Relaxed structures: BiGaSnTe

Sheets with different numbers of (0001) layers were taken from layered BiGaSnTe, stacked as in the bulk. Indices refer to the conventional cell of the ordered crystal (R3m). Each sheet stands free in vacuum, and its atoms and in-plane lattice relaxed.

BiGaSnTe (R3m), relaxed in rVV10 (our DFT code):
{"group": "R3m", "cell": {"a": 4.405, "c": 25.344}, "sites": [["Bi", "3a", 0, 0, 0.1714], ["Ga", "3a", 0, 0, 0.0015], ["Sn", "3a", 0, 0, 0.8959], ["Te", "3a", 0, 0, 0.7151]]}

BiGaSnTe (R3m), relaxed in LDA (SIESTA):
{"group": "R3m", "cell": {"a": 4.281, "c": 24.712}, "sites": [["Bi", "3a", 0, 0, 0.1705], ["Ga", "3a", 0, 0, 0.0014], ["Sn", "3a", 0, 0, 0.8962], ["Te", "3a", 0, 0, 0.7157]]}

A sheet of BiGaSnTe (R3m), 1 layer, relaxed in r2SCAN+D3(BJ) (our DFT code):
4
Lattice="4.2801 0 0 -2.1401 3.7067 0 0 0 18.3313" pbc="T T F"
Te 0 2.471 6.559
Ga 0 0 7.72
Sn 0 0 10.327
Bi 2.14 1.236 11.78

A sheet of BiGaSnTe (R3m), 1 layer, relaxed in rVV10 (our DFT code):
4
Lattice="4.3716 0 0 -2.1858 3.7859 0 0 0 18.3313" pbc="T T F"
Te 0 2.524 6.51
Ga 0 0 7.691
Sn 0 0 10.355
Bi 2.186 1.262 11.83

A sheet of BiGaSnTe (R3m), 1 layer, relaxed in LDA (SIESTA):
4
Lattice="4.2498 0 0 -2.1249 3.6804 0 0 0 18.3313" pbc="T T F"
Te 0 2.454 6.56
Ga 0 0 7.732
Sn 0 0 10.316
Bi 2.125 1.227 11.777

A sheet of BiGaSnTe (R3m), 2 layers, relaxed in r2SCAN+D3(BJ) (our DFT code):
8
Lattice="4.2838 0 0 -2.1419 3.7099 0 0 0 26.7785" pbc="T T F"
Te 0 2.473 6.506
Ga 0 0 7.661
Sn 0 0 10.267
Bi 2.142 1.237 11.721
Te 0 0 15.062
Ga 2.142 1.237 16.225
Sn 2.142 1.237 18.832
Bi 0 2.473 20.284

A sheet of BiGaSnTe (R3m), 2 layers, relaxed in rVV10 (our DFT code):
8
Lattice="4.3779 0 0 -2.189 3.7914 0 0 0 26.7785" pbc="T T F"
Te 0 2.528 6.477
Ga 0 0 7.649
Sn 0 0 10.318
Bi 2.189 1.264 11.812
Te 0 0 14.971
Ga 2.189 1.264 16.17
Sn 2.189 1.264 18.842
Bi 0 2.528 20.319

A sheet of BiGaSnTe (R3m), 2 layers, relaxed in LDA (SIESTA):
8
Lattice="4.258 0 0 -2.129 3.6875 0 0 0 26.7785" pbc="T T F"
Te 0 2.458 6.643
Ga 0 0 7.806
Sn 0 0 10.396
Bi 2.129 1.229 11.874
Te 0 0 14.907
Ga 2.129 1.229 16.095
Sn 2.129 1.229 18.688
Bi 0 2.458 20.149
